Relaxed structures from a DFT study of interstitial Cr in Si3N4 (P31c)

They can include metastable forms and reference structures, such as a clean host or a free molecule. Learned potentials proposed many of the starting structures, and made any amorphous part.

A periodic cell (CrN48Si36, charge +4), relaxed in r2SCAN:
85
Lattice="3.8763 -6.7139 5.6197 -7.7525 0 5.6197 -3.8763 -6.7139 -5.6197" pbc="T T T"
N -3.886 -6.7 -3.968
N -2.631 -8.828 -2.603
N -6.341 -6.701 -2.59
N -2.63 -4.604 -2.561
N -1.669 -11.11 -1.286
N -5.028 -9.332 -1.287
N -5.605 -4.385 -1.276
N -1.124 -2.665 -1.253
Si -3.562 -8.422 -1.174
N -1.039 -6.413 -1.245
N -8.738 -6.306 -1.235
Si -5.526 -6.112 -1.193
N -3.906 -6.712 -1.147
Si -2.573 -5.591 -1.129
Si -8.006 -7.428 -0.066
Si -1.374 -9.984 -0.014
Si -6.14 -9.664 -0.016
Si -0.224 -7.291 0.032
Si -5.194 -3.259 -0.01
Si -2.297 -2.897 0.022
N -2.63 -8.817 0.211
N -6.468 -6.602 0.234
N -2.678 -4.579 0.236
Cr -8.216 -5.094 0.474
N -1.128 -10.797 1.517
N -5.597 -9.006 1.512
N -1.037 -7.019 1.537
N -8.787 -6.898 1.472
N -5.053 -4.112 1.513
N -1.669 -2.317 1.534
Si -10.348 -7.829 1.636
Si -2.564 -7.829 1.637
Si -5.536 -7.281 1.646
N -3.907 -6.712 1.639
Si -1.647 -0.593 1.639
Si 0.307 -11.723 1.693
Si -3.567 -5.009 1.656
N -3.869 -11.17 2.441
N -7.781 -4.511 2.357
N 0.003 -4.474 2.503
Si -4.073 -12.844 2.746
Si -2.299 -10.517 2.781
Si -5.222 -10.148 2.776
Si -0.223 -6.164 2.811
Si -6.151 -3.806 2.795
Si 1.576 -3.826 2.801
Si -1.353 -3.45 2.806
Si -9.153 -3.408 2.843
Si -7.968 -6.22 2.897
N -6.519 -11.293 3.014
N -2.668 -8.842 3.016
N -6.346 -6.727 3.049
N 1.42 -6.697 3.033
N -2.642 -4.602 3.038
N -6.554 -2.143 3.02
N -1.029 -6.423 4.34
N -5.644 -4.423 4.332
Si -6.491 -12.302 4.381
N -4.976 -9.429 4.378
Si -3.534 -8.425 4.446
Si -2.545 -5.607 4.448
Si -7.435 -1.712 4.45
N -3.881 -6.726 4.455
Si -5.515 -6.153 4.468
Si 2.217 -6.123 4.455
N -7.749 -8.982 5.295
N 0.021 -8.948 5.3
N -3.858 -2.328 5.252
Si -6.176 -9.544 5.627
Si -0.214 -7.262 5.614
Si -5.246 -3.321 5.611
N -2.636 -8.857 5.848
N -6.323 -6.785 5.837
N 1.422 -6.727 5.845
N -2.643 -4.614 5.845
N -6.44 -2.059 5.81
N -6.34 -11.339 5.893
N -5.043 -4.109 7.136
N -5.563 -9.029 7.169
N -1.028 -7.032 7.16
Si -3.572 -5.015 7.244
Si -2.555 -7.838 7.254
Si -5.509 -7.289 7.281
N -3.875 -6.72 7.269
N -3.886 -6.716 10.078

A periodic cell (CrN48Si36, charge +4, atomic moments summing to 3.4 μB), relaxed in r2SCAN:
85
Lattice="3.8763 -6.7139 5.6197 -7.7525 0 5.6197 -3.8763 -6.7139 -5.6197" pbc="T T T"
N -3.87 -6.72 -3.97
N -2.53 -8.856 -2.559
N -6.324 -6.697 -2.592
N -2.604 -4.635 -2.599
N -1.694 -11.124 -1.27
N -5.002 -9.351 -1.28
N -8.783 -6.379 -1.282
N -1.033 -6.407 -1.274
N -5.557 -4.397 -1.285
N -1.172 -2.621 -1.286
N -3.87 -6.723 -1.164
Si -5.506 -6.117 -1.183
Si -2.556 -5.581 -1.152
Si -3.542 -8.425 -1.145
Si -6.199 -9.627 -0.061
Si -7.944 -7.274 -0.073
Si -1.365 -10.002 0.005
Si -0.225 -7.253 0.003
Si -5.225 -3.277 0
Si -2.307 -2.892 0
N -2.63 -8.834 0.235
N -6.325 -6.732 0.204
N -2.669 -4.584 0.226
N -1.135 -10.777 1.537
N -1.013 -7.06 1.535
N -5.049 -4.115 1.531
N -1.664 -2.32 1.529
N -5.809 -9.025 1.617
Si -10.35 -7.872 1.617
Si -5.525 -7.256 1.625
N -8.677 -7.214 1.598
Si -3.57 -4.996 1.643
Si -1.649 -0.598 1.641
Si 0.313 -11.71 1.654
Si -2.543 -7.851 1.659
N -3.887 -6.727 1.657
N -3.864 -11.195 2.461
N -7.756 -4.454 2.456
N -0.015 -4.486 2.462
Cr -7.806 -8.888 2.697
Si -4.084 -12.885 2.791
Si -2.292 -10.535 2.811
Si -5.169 -10.176 2.839
Si -0.225 -6.18 2.81
Si -8.004 -6.084 2.833
Si 1.526 -3.884 2.837
Si -6.181 -3.804 2.793
Si -1.37 -3.453 2.794
Si -9.121 -3.43 2.809
N -2.702 -8.858 3.027
N 1.434 -6.656 3.02
N -2.639 -4.609 3.031
N -6.546 -2.128 3.029
N -6.549 -11.234 3.06
N -6.41 -6.797 3.058
N -5.034 -9.337 4.348
N -1.028 -6.419 4.335
N -5.596 -4.425 4.338
Si -2.545 -5.606 4.441
Si -7.461 -1.716 4.437
Si -6.437 -12.294 4.469
Si -3.557 -8.435 4.467
N -3.889 -6.722 4.456
Si -5.529 -6.151 4.472
Si 2.23 -6.14 4.466
N -7.755 -8.957 5.142
N -3.877 -2.242 5.221
N -0.001 -8.956 5.324
Si -6.17 -9.617 5.621
Si -0.224 -7.271 5.619
Si -5.235 -3.253 5.556
N -2.633 -8.831 5.845
N 1.422 -6.74 5.843
N -2.667 -4.588 5.825
N -6.518 -2.121 5.823
N -6.542 -11.298 5.852
N -6.337 -6.735 5.853
N -1.04 -6.999 7.147
N -5.614 -9.027 7.154
N -4.913 -3.891 7.234
Si -2.541 -7.843 7.261
Si -5.528 -7.307 7.273
N -3.885 -6.706 7.267
Si -3.515 -5.02 7.251
N -3.877 -6.711 10.072

A periodic cell (CrN48Si36, charge +2, atomic moments summing to 3.4 μB), relaxed in r2SCAN:
85
Lattice="3.8763 -6.7139 5.6197 -7.7525 0 5.6197 -3.8763 -6.7139 -5.6197" pbc="T T T"
N -3.888 -6.72 -3.977
N -2.536 -8.857 -2.571
N -6.337 -6.703 -2.592
N -2.613 -4.625 -2.614
N -1.704 -11.123 -1.279
N -5.023 -9.342 -1.295
N -8.79 -6.4 -1.274
N -1.031 -6.387 -1.282
N -5.558 -4.404 -1.285
N -1.176 -2.612 -1.293
Si -3.562 -8.419 -1.16
N -3.876 -6.725 -1.177
Si -5.509 -6.135 -1.18
Si -2.584 -5.582 -1.167
Si -1.393 -10.012 0.01
Si -6.185 -9.622 -0.027
Si -7.964 -7.28 -0.041
Si -0.235 -7.217 0.027
Si -5.236 -3.271 -0.009
Si -2.316 -2.886 -0.008
N -2.642 -8.832 0.223
N -6.339 -6.734 0.209
N -2.676 -4.577 0.213
N -1.146 -10.783 1.538
N -5.628 -9.031 1.542
N -1.036 -7.044 1.541
N -5.047 -4.097 1.523
N -1.682 -2.317 1.523
Si 0.306 -11.727 1.635
Si -10.363 -7.852 1.601
Si -5.514 -7.289 1.618
N -8.739 -7.12 1.58
N -3.895 -6.714 1.643
Si -3.578 -5.008 1.634
Si -1.653 -0.587 1.638
Si -2.579 -7.842 1.652
N -7.757 -4.413 2.445
N -3.869 -11.2 2.484
N -0.032 -4.48 2.476
Si -4.1 -12.887 2.802
Si -2.306 -10.536 2.817
Si -5.207 -10.175 2.798
Si -0.238 -6.171 2.819
Si -8.006 -6.041 2.8
Si 1.537 -3.895 2.798
Si -6.172 -3.786 2.79
Si -9.135 -3.413 2.8
Si -1.386 -3.449 2.796
N -6.527 -11.293 3.025
N -2.688 -8.854 3.027
N -6.417 -6.779 3.038
N 1.415 -6.67 3.019
N -2.653 -4.604 3.024
N -6.542 -2.116 3.025
Cr -8.021 -8.588 3.082
N -5.055 -9.33 4.324
N -1.045 -6.413 4.339
N -5.599 -4.418 4.318
Si -6.45 -12.309 4.44
N -3.903 -6.719 4.443
Si -5.527 -6.148 4.449
Si -2.577 -5.603 4.441
Si -7.455 -1.699 4.435
Si -3.573 -8.416 4.451
Si 2.236 -6.149 4.456
N -7.778 -8.944 5.177
N -0.01 -8.95 5.307
N -3.885 -2.252 5.279
Si -6.172 -9.622 5.606
Si -0.234 -7.264 5.618
Si -5.241 -3.288 5.59
N -6.558 -11.295 5.828
N -2.647 -8.832 5.833
N -6.349 -6.724 5.839
N 1.411 -6.734 5.837
N -2.675 -4.588 5.825
N -6.524 -2.13 5.824
N -5.632 -9.017 7.14
N -1.041 -7.012 7.148
Si -2.565 -7.831 7.25
Si -3.557 -5.028 7.246
N -5.023 -4.067 7.158
Si -5.522 -7.284 7.26
N -3.891 -6.718 7.256
N -3.886 -6.714 10.072

A periodic cell (CrN48Si36, atomic moments summing to 3.4 μB), relaxed in r2SCAN:
85
Lattice="3.8763 -6.7139 5.6197 -7.7525 0 5.6197 -3.8763 -6.7139 -5.6197" pbc="T T T"
N -3.887 -6.707 -3.97
N -2.722 -8.859 -2.588
N -6.326 -6.695 -2.586
N -2.635 -4.6 -2.587
N -1.712 -11.112 -1.272
N -8.769 -6.416 -1.262
N -1.023 -6.4 -1.273
N -5.56 -4.394 -1.272
N -1.168 -2.615 -1.276
N -5.077 -9.342 -1.228
N -3.879 -6.714 -1.161
Si -5.504 -6.128 -1.168
Si -2.562 -5.593 -1.164
Si -3.606 -8.425 -1.148
Si -1.36 -9.986 -0.001
Si -7.957 -7.274 -0.002
Si -0.212 -7.265 -0.003
Si -5.229 -3.262 0.004
Si -2.302 -2.89 0.01
Si -6.219 -9.686 0.088
N -2.636 -8.828 0.216
N -6.325 -6.728 0.221
N -2.664 -4.576 0.216
N -1.153 -10.794 1.535
N -1.018 -7.04 1.524
N -5.041 -4.089 1.53
Si 0.31 -11.723 1.65
N -5.516 -9.009 1.575
Si -10.346 -7.848 1.643
Si -2.557 -7.837 1.64
Si -5.482 -7.268 1.638
N -8.773 -7.061 1.559
N -3.857 -6.698 1.635
Si -3.563 -5.001 1.635
N -1.698 -2.317 1.551
Si -1.64 -0.582 1.644
Cr -7.688 -9.097 2.263
N -3.856 -11.201 2.505
N -7.763 -4.462 2.487
N -0.053 -4.492 2.524
Si -4.093 -12.885 2.816
Si -2.293 -10.533 2.815
Si -5.19 -10.173 2.844
Si -0.22 -6.189 2.804
Si -7.977 -6.141 2.819
Si -6.19 -3.806 2.798
Si 1.506 -3.845 2.823
Si -9.117 -3.429 2.812
Si -1.387 -3.437 2.85
N -2.667 -8.85 3.027
N -6.33 -6.681 3.021
N 1.431 -6.68 3.02
N -2.656 -4.605 3.026
N -6.558 -2.118 3.019
N -6.476 -11.326 3.067
N -1.027 -6.468 4.314
N -5.589 -4.396 4.332
N -5.015 -9.354 4.371
N -3.888 -6.731 4.431
Si -5.502 -6.128 4.449
Si -2.55 -5.643 4.408
Si -7.457 -1.69 4.441
Si -6.426 -12.32 4.477
Si -3.558 -8.42 4.456
Si 2.243 -6.132 4.451
N -7.748 -8.958 5.283
N 0.005 -8.957 5.316
N -3.897 -2.258 5.332
Si -6.171 -9.608 5.635
Si -0.222 -7.273 5.621
Si -5.282 -3.277 5.612
N -2.625 -8.809 5.841
N -6.325 -6.731 5.83
N 1.421 -6.737 5.835
N -2.608 -4.669 5.787
N -6.539 -2.107 5.831
N -6.534 -11.297 5.857
N -5.121 -4.114 7.149
N -5.569 -9.007 7.16
N -1.016 -7.022 7.158
Si -3.521 -4.888 7.237
Si -2.57 -7.797 7.259
Si -5.478 -7.261 7.257
N -3.863 -6.652 7.264
N -3.881 -6.706 10.085

A periodic cell (CrN48Si36, charge -2, atomic moments summing to 1.7 μB), relaxed in r2SCAN:
85
Lattice="3.8763 -6.7139 5.6197 -7.7525 0 5.6197 -3.8763 -6.7139 -5.6197" pbc="T T T"
N -3.884 -6.727 -3.968
N -2.681 -8.877 -2.586
N -2.61 -4.63 -2.598
N -6.287 -6.647 -2.532
N -1.692 -11.128 -1.285
N -5.066 -9.371 -1.282
N -8.797 -6.439 -1.269
N -5.539 -4.325 -1.313
N -1.145 -2.671 -1.263
Si -3.585 -8.451 -1.163
N -3.841 -6.753 -1.179
N -1.028 -6.411 -1.238
Si -2.557 -5.599 -1.14
Si -5.422 -6.067 -1.036
Si -1.335 -10.01 -0.012
Si -6.194 -9.608 0.028
Si -8.027 -7.341 0.006
Si -0.199 -7.288 0.007
Si -5.157 -3.114 -0.043
Si -2.33 -2.906 -0.003
N -2.617 -8.881 0.2
N -6.387 -6.89 0.19
N -2.717 -4.57 0.206
Cr -6.151 -4.96 0.903
N -1.149 -10.82 1.524
N -5.583 -9.025 1.548
N -0.987 -7.09 1.545
N -8.804 -7.049 1.549
Si -3.888 -5.072 1.524
N -1.732 -2.304 1.535
Si -2.52 -7.897 1.634
N -4.8 -3.453 1.634
Si 0.318 -11.744 1.653
Si -10.334 -7.855 1.662
Si -5.487 -7.186 1.705
N -3.8 -6.843 1.669
Si -1.648 -0.569 1.685
N -3.89 -11.204 2.504
N -7.72 -4.526 2.483
N -0.042 -4.489 2.486
Si -4.064 -12.89 2.843
Si -2.316 -10.551 2.795
Si -5.239 -10.152 2.802
Si -7.964 -6.223 2.844
Si -0.241 -6.178 2.811
Si -6.047 -3.807 2.821
Si 1.532 -3.848 2.815
Si -9.069 -3.481 2.814
Si -1.455 -3.489 2.791
N -6.518 -11.324 3.035
N -2.656 -8.877 3.024
N 1.416 -6.697 3.05
N -2.725 -4.644 2.968
N -6.598 -2.137 3.044
N -6.43 -6.939 3.183
N -1.047 -6.365 4.348
N -5.011 -9.371 4.358
Si -3.567 -8.395 4.418
N -3.919 -6.712 4.446
Si -2.614 -5.576 4.403
N -5.61 -4.427 4.391
Si -6.444 -12.324 4.45
Si -5.548 -6.167 4.457
Si 2.24 -6.139 4.472
Si -7.459 -1.72 4.464
N 0.065 -8.849 5.143
N -7.733 -8.978 5.308
N -3.92 -2.301 5.309
Si -6.162 -9.624 5.626
Si -0.215 -7.213 5.616
Si -5.263 -3.315 5.651
N -6.539 -11.313 5.84
N -2.598 -8.701 5.779
N -2.692 -4.595 5.837
N -6.325 -6.744 5.885
N 1.423 -6.678 5.878
N -6.525 -2.128 5.854
N -5.549 -9.052 7.164
N -0.998 -7.021 7.175
N -5.058 -4.12 7.18
Si -2.536 -7.844 7.276
Si -5.499 -7.31 7.29
N -3.873 -6.723 7.293
Si -3.57 -5.027 7.265
N -3.89 -6.727 10.099

A periodic cell (CrN48Si36, charge -2, atomic moments summing to 3.1 μB), relaxed in r2SCAN:
85
Lattice="3.8763 -6.7139 5.6197 -7.7525 0 5.6197 -3.8763 -6.7139 -5.6197" pbc="T T T"
N -3.843 -6.739 -4.003
N -3.184 -8.838 -2.593
N -6.319 -6.685 -2.601
N -2.632 -4.613 -2.605
N -8.771 -6.417 -1.289
N -1.028 -6.401 -1.271
N -5.582 -4.386 -1.273
N -1.202 -2.609 -1.311
N -1.737 -11.146 -1.198
N -5.129 -9.324 -1.17
Si -5.521 -6.112 -1.172
Si -2.567 -5.586 -1.168
Si -3.69 -8.384 -1.081
N -3.906 -6.665 -1.098
Si -1.377 -10.002 0.009
Si -6.244 -9.645 0.048
Si -0.219 -7.27 0.008
Si -7.976 -7.232 0.014
Si -5.212 -3.278 0.003
Si -2.298 -2.882 0.008
N -2.642 -8.802 0.232
N -6.33 -6.716 0.22
N -2.659 -4.567 0.21
N -1.013 -6.993 1.538
N -8.819 -6.881 1.494
N -5.008 -4.084 1.542
N -1.709 -2.312 1.531
Si 0.32 -11.777 1.624
N -1.147 -10.807 1.553
N -5.631 -9.013 1.594
Si -5.503 -7.256 1.65
Si -1.584 -0.588 1.636
Si -10.242 -8.019 1.673
Si -2.539 -7.809 1.654
N -3.862 -6.691 1.667
Si -3.506 -4.98 1.67
Cr -7.963 -8.93 2.277
N -3.872 -11.186 2.496
N -7.745 -4.454 2.515
N 0.129 -4.452 2.515
Si -4.09 -12.885 2.797
Si -2.297 -10.533 2.806
Si -5.245 -10.184 2.827
Si -7.975 -6.139 2.812
Si -0.165 -6.101 2.798
Si -6.161 -3.822 2.827
Si 1.835 -3.586 2.821
Si -9.12 -3.445 2.8
Si -1.147 -3.352 2.836
N -6.485 -11.392 2.995
N -2.669 -8.844 3.026
N 1.435 -6.744 3.032
N -6.307 -6.639 3.032
N -2.53 -4.575 3.015
N -6.531 -2.143 3.019
N -5.035 -9.346 4.349
N -0.993 -6.415 4.329
N -5.553 -4.373 4.345
Si -6.443 -12.335 4.445
Si 2.23 -6.13 4.449
Si -2.509 -5.578 4.42
Si -7.48 -1.7 4.406
Si -3.561 -8.408 4.451
N -3.853 -6.701 4.452
Si -5.481 -6.091 4.478
N 0.001 -8.961 5.29
N -7.766 -8.962 5.378
N -3.928 -2.238 5.41
Si -6.19 -9.61 5.629
Si -0.199 -7.273 5.603
Si -5.313 -3.285 5.741
N -6.544 -11.299 5.819
N -2.622 -8.848 5.823
N -6.319 -6.787 5.808
N 1.432 -6.763 5.842
N -2.606 -4.622 5.843
N -6.619 -2.145 5.778
N -5.118 -4.479 6.988
N -5.557 -9.041 7.144
N -1.004 -7.046 7.142
Si -3.564 -5.095 7.211
Si -2.53 -7.874 7.253
Si -5.492 -7.293 7.256
N -3.839 -6.796 7.255
N -3.891 -6.717 10.044

A periodic cell (CrN48Si36, charge -4), relaxed in r2SCAN:
85
Lattice="3.8763 -6.7139 5.6197 -7.7525 0 5.6197 -3.8763 -6.7139 -5.6197" pbc="T T T"
N -4.05 -6.75 -3.86
N -2.623 -8.744 -2.697
N -6.365 -6.716 -2.581
N -2.931 -4.412 -2.233
N -1.744 -11.084 -1.328
N -4.954 -9.34 -1.288
N -8.727 -6.491 -1.318
N -1.001 -6.397 -1.272
N -1.146 -2.752 -1.308
Si -3.434 -8.418 -1.205
Si -5.463 -6.156 -1.199
N -5.636 -4.421 -1.228
N -3.837 -6.731 -1.114
Si -2.554 -5.577 -1.093
Si -7.861 -7.349 -0.088
Si -2.295 -2.96 -0.055
Si -1.037 -10.145 0.017
Si -6.105 -9.621 -0.019
Si -0.16 -7.28 0.002
Si -5.237 -3.283 -0.001
N -2.488 -8.841 0.172
N -6.238 -6.803 0.182
N -2.594 -4.628 0.343
Cr -9.266 -5.204 0.775
Si -10.294 -7.513 1.444
N -5.556 -9.051 1.536
N -8.519 -7.184 1.502
N -0.995 -6.993 1.527
N -5.019 -4.106 1.534
N -1.767 -2.334 1.515
Si -2.495 -7.872 1.592
Si -1.708 -0.61 1.638
N -1.159 -10.78 1.653
Si -5.47 -7.319 1.652
N -3.836 -6.74 1.673
Si -3.543 -5.031 1.689
Si 0.375 -11.777 1.762
N -7.75 -4.519 2.424
N 0.013 -4.428 2.443
N -3.874 -11.172 2.522
Si -9.31 -3.597 2.615
Si -4.101 -12.859 2.801
Si -2.3 -10.513 2.836
Si -7.961 -6.197 2.808
Si -0.201 -6.114 2.784
Si -6.198 -3.831 2.781
Si 1.59 -3.716 2.776
Si -1.336 -3.414 2.788
Si -5.237 -10.163 2.861
N -6.467 -11.37 3.046
N -2.627 -8.818 3.028
N -6.278 -6.672 3.029
N 1.41 -6.638 3.019
N -6.529 -2.153 2.981
N -2.619 -4.577 3.069
N -5.023 -9.214 4.279
N -1.009 -6.395 4.322
N -5.572 -4.376 4.324
Si -3.557 -8.377 4.416
Si 2.255 -6.101 4.439
Si -7.493 -1.784 4.395
N -3.846 -6.67 4.466
Si -5.486 -6.107 4.457
Si -2.525 -5.576 4.47
Si -6.499 -12.425 4.564
N -3.801 -2.309 5.204
N -0.004 -8.976 5.304
N -7.591 -8.925 5.358
N -7.326 -11.344 5.611
Si -0.218 -7.281 5.596
Si -5.221 -3.23 5.595
Si -5.984 -9.785 5.74
N -2.619 -8.803 5.812
N 1.393 -6.723 5.817
N -6.477 -2.066 5.77
N -6.309 -6.627 5.855
N -2.59 -4.583 5.857
N -1.025 -7.014 7.129
N -4.989 -4.043 7.128
N -5.493 -8.885 7.214
Si -2.572 -7.823 7.248
N -3.848 -6.661 7.231
Si -5.486 -7.218 7.272
Si -3.518 -4.978 7.28
N -3.948 -6.833 9.952

A periodic cell (CrN48Si36, charge -4, atomic moments summing to 1.8 μB), relaxed in r2SCAN:
85
Lattice="3.8763 -6.7139 5.6197 -7.7525 0 5.6197 -3.8763 -6.7139 -5.6197" pbc="T T T"
N -3.888 -6.723 -3.963
N -6.414 -6.599 -2.617
N -2.648 -4.603 -2.6
N -2.87 -8.79 -2.51
N -1.034 -6.388 -1.261
N -5.591 -4.356 -1.287
N -1.181 -2.639 -1.285
N -1.694 -11.117 -1.235
N -5.114 -9.326 -1.226
Si -5.57 -6.086 -1.208
Si -2.587 -5.588 -1.17
Si -3.673 -8.393 -1.098
N -3.934 -6.665 -1.124
N -8.744 -6.503 -1.149
Si -1.4 -9.997 0.022
Si -0.236 -7.279 0.013
Si -5.227 -3.25 -0.015
Si -2.3 -2.869 0.016
Si -6.189 -9.715 0.105
Si -7.913 -7.327 0.074
N -2.651 -8.789 0.245
N -6.331 -6.658 0.215
N -2.663 -4.554 0.204
N -5.402 -8.913 1.464
N -1.02 -6.968 1.533
N -5.021 -4.063 1.526
Si 0.274 -11.745 1.642
N -1.195 -10.806 1.56
Si -5.474 -7.23 1.603
N -8.769 -7.054 1.596
Si -3.528 -4.963 1.649
N -1.716 -2.293 1.554
Si -10.301 -7.941 1.691
Si -2.55 -7.794 1.665
N -3.843 -6.644 1.652
Si -1.67 -0.543 1.67
Cr -7.613 -9.114 2.065
N -3.963 -11.07 2.512
N -7.771 -4.462 2.489
N 0.099 -4.411 2.512
Si -4.339 -12.728 2.832
Si -2.388 -10.51 2.804
Si -7.966 -6.148 2.831
Si -0.156 -6.072 2.786
Si -6.182 -3.812 2.806
Si -9.133 -3.424 2.793
Si -1.243 -3.418 2.837
Si -5.592 -10.106 2.854
N -6.179 -11.838 2.982
N -2.643 -8.802 3.046
N 1.437 -6.719 3.023
N -6.306 -6.64 3.005
N -2.575 -4.587 3.008
N -6.557 -2.137 3.018
N -0.992 -6.448 4.29
N -5.581 -4.378 4.315
N -5.029 -9.348 4.408
N -3.872 -6.712 4.426
Si 2.235 -6.116 4.437
Si -2.513 -5.628 4.404
Si -7.465 -1.722 4.44
Si -6.403 -12.438 4.536
Si -3.587 -8.423 4.453
Si -5.492 -6.099 4.464
N 0.009 -8.952 5.288
N -7.798 -8.966 5.403
N -3.898 -2.307 5.399
Si -6.201 -9.593 5.635
Si -0.216 -7.26 5.611
N -6.569 -11.306 5.841
N -2.624 -8.827 5.831
N -6.339 -6.829 5.764
N 1.417 -6.738 5.826
N -2.53 -4.698 5.793
Si -5.3 -3.344 5.762
N -6.581 -2.142 5.83
N -5.245 -4.662 6.893
N -1.004 -7.071 7.14
N -5.588 -9.008 7.165
Si -5.46 -7.206 7.228
Si -2.564 -7.819 7.251
N -3.837 -6.724 7.251
Si -3.5 -4.842 7.287
Si -5.735 -3.59 8.352
N -3.91 -6.757 10.123

A periodic cell (CrN48Si36, charge -3, atomic moments summing to 2.5 μB), relaxed in r2SCAN:
85
Lattice="3.8763 -6.7139 5.6197 -7.7525 0 5.6197 -3.8763 -6.7139 -5.6197" pbc="T T T"
N -3.852 -6.723 -3.961
N -2.671 -8.841 -2.643
N -6.285 -6.695 -2.604
N -2.742 -4.554 -2.458
N -1.938 -11.095 -1.307
N -4.988 -9.364 -1.287
N -8.695 -6.547 -1.302
N -1.009 -6.385 -1.256
N -1.141 -2.685 -1.301
Si -3.493 -8.444 -1.161
Si -5.467 -6.153 -1.178
N -5.595 -4.419 -1.204
N -3.845 -6.739 -1.14
Si -2.559 -5.583 -1.139
Si -7.891 -7.374 -0.054
Si -1.178 -10.098 0.003
Si -6.112 -9.648 0.002
Si -0.181 -7.257 0.021
Si -5.225 -3.268 0.015
Si -2.281 -2.911 -0.024
N -2.563 -8.844 0.206
N -6.265 -6.81 0.208
N -2.646 -4.592 0.272
Cr -8.771 -5.051 0.57
Si 0.458 -11.696 1.521
N -5.526 -9.062 1.527
N -8.682 -7.104 1.541
N -1.015 -7.004 1.542
N -5.025 -4.1 1.548
N -1.695 -2.303 1.517
Si -2.513 -7.877 1.623
Si -10.303 -7.812 1.596
Si -1.585 -0.558 1.627
N -1.153 -10.755 1.671
Si -5.458 -7.338 1.652
N -3.843 -6.732 1.664
Si -3.55 -5.028 1.666
N -0.039 -4.467 2.382
N -7.757 -4.52 2.482
N -3.858 -11.192 2.573
Si -9.212 -3.487 2.704
Si -4.069 -12.891 2.831
Si -0.206 -6.142 2.795
Si -6.185 -3.829 2.805
Si 1.525 -3.819 2.775
Si -1.349 -3.43 2.782
Si -2.282 -10.52 2.859
Si -5.219 -10.163 2.859
Si -7.932 -6.225 2.861
N -6.467 -11.343 3.008
N -6.284 -6.692 3.027
N 1.42 -6.654 3.024
N -6.53 -2.154 3.001
N -2.639 -8.824 3.053
N -2.634 -4.582 3.051
N -5.07 -9.169 4.26
N -0.995 -6.388 4.34
N -5.566 -4.401 4.33
Si -3.578 -8.389 4.434
Si 2.268 -6.078 4.446
Si -7.459 -1.708 4.409
N -3.846 -6.678 4.467
Si -5.481 -6.135 4.468
Si -2.527 -5.584 4.462
Si -6.489 -12.205 4.61
N 0.012 -8.958 5.313
N -7.693 -8.874 5.303
N -3.82 -2.33 5.294
N -7.575 -11.183 5.488
Si -6.137 -9.817 5.64
Si -0.187 -7.259 5.619
Si -5.22 -3.29 5.614
N -2.626 -8.814 5.83
N 1.446 -6.73 5.832
N -6.476 -2.109 5.795
N -6.318 -6.636 5.862
N -2.616 -4.602 5.853
N -1.002 -7.022 7.146
N -5.025 -4.093 7.146
N -5.575 -8.935 7.18
N -3.857 -6.697 7.241
Si -2.551 -7.822 7.259
Si -5.5 -7.251 7.268
Si -3.531 -5.008 7.282
N -3.89 -6.756 9.998

A periodic cell (CrN48Si36, charge -1, atomic moments summing to 2.6 μB), relaxed in r2SCAN:
85
Lattice="3.8763 -6.7139 5.6197 -7.7525 0 5.6197 -3.8763 -6.7139 -5.6197" pbc="T T T"
N -3.867 -6.737 -3.976
N -2.715 -8.864 -2.574
N -6.309 -6.69 -2.599
N -2.634 -4.609 -2.594
N -1.712 -11.115 -1.256
N -1.018 -6.394 -1.255
N -5.53 -4.373 -1.288
N -1.203 -2.606 -1.289
N -5.065 -9.357 -1.236
N -3.863 -6.718 -1.174
N -8.751 -6.422 -1.237
Si -5.474 -6.106 -1.197
Si -2.556 -5.597 -1.167
Si -3.603 -8.429 -1.148
Si -1.36 -9.987 0.011
Si -0.216 -7.263 0.011
Si -5.23 -3.265 0.012
Si -2.313 -2.897 0.011
Si -6.228 -9.685 0.064
Si -7.891 -7.271 0.057
N -2.642 -8.832 0.225
N -6.285 -6.657 0.185
N -2.682 -4.583 0.216
N -1.153 -10.812 1.537
N -1.038 -7.028 1.534
N -5.04 -4.078 1.548
N -1.705 -2.328 1.549
Si 0.313 -11.754 1.643
N -5.506 -9.044 1.559
Si -10.278 -7.894 1.628
Si -2.588 -7.828 1.642
Si -5.58 -7.303 1.625
N -8.796 -6.974 1.559
N -3.905 -6.716 1.641
Si -3.582 -5.026 1.639
Si -1.617 -0.591 1.64
Cr -7.746 -8.964 1.995
N -3.855 -11.205 2.524
N -7.755 -4.452 2.521
N -0.028 -4.492 2.524
Si -4.086 -12.893 2.841
Si -2.293 -10.528 2.812
Si -5.209 -10.177 2.838
Si -0.221 -6.184 2.81
Si -7.968 -6.138 2.835
Si -6.178 -3.806 2.837
Si 1.538 -3.833 2.836
Si -9.122 -3.436 2.81
Si -1.375 -3.447 2.842
N -6.474 -11.349 3.048
N -2.673 -8.846 3.027
N 1.427 -6.693 3.026
N -6.322 -6.649 3.044
N -2.642 -4.627 3.02
N -6.565 -2.119 3.021
N -1.022 -6.458 4.329
N -5.028 -9.356 4.367
N -3.889 -6.73 4.445
Si -2.552 -5.644 4.42
N -5.576 -4.371 4.379
Si -7.486 -1.688 4.424
Si -6.411 -12.335 4.472
Si -3.57 -8.422 4.453
Si -5.501 -6.101 4.469
Si 2.243 -6.131 4.453
N -3.881 -2.243 5.238
N -7.755 -8.954 5.33
N -0.001 -8.954 5.326
Si -6.182 -9.614 5.633
Si -0.217 -7.271 5.632
Si -5.274 -3.204 5.674
N -6.541 -11.302 5.847
N -2.63 -8.817 5.836
N -6.328 -6.729 5.845
N 1.427 -6.745 5.837
N -2.617 -4.67 5.803
N -6.604 -2.115 5.808
N -5.568 -9.019 7.156
N -1.012 -7.029 7.17
Si -3.533 -4.938 7.244
N -5.084 -4.135 7.175
Si -2.563 -7.815 7.26
Si -5.484 -7.276 7.262
N -3.864 -6.687 7.262
N -3.885 -6.702 10.068
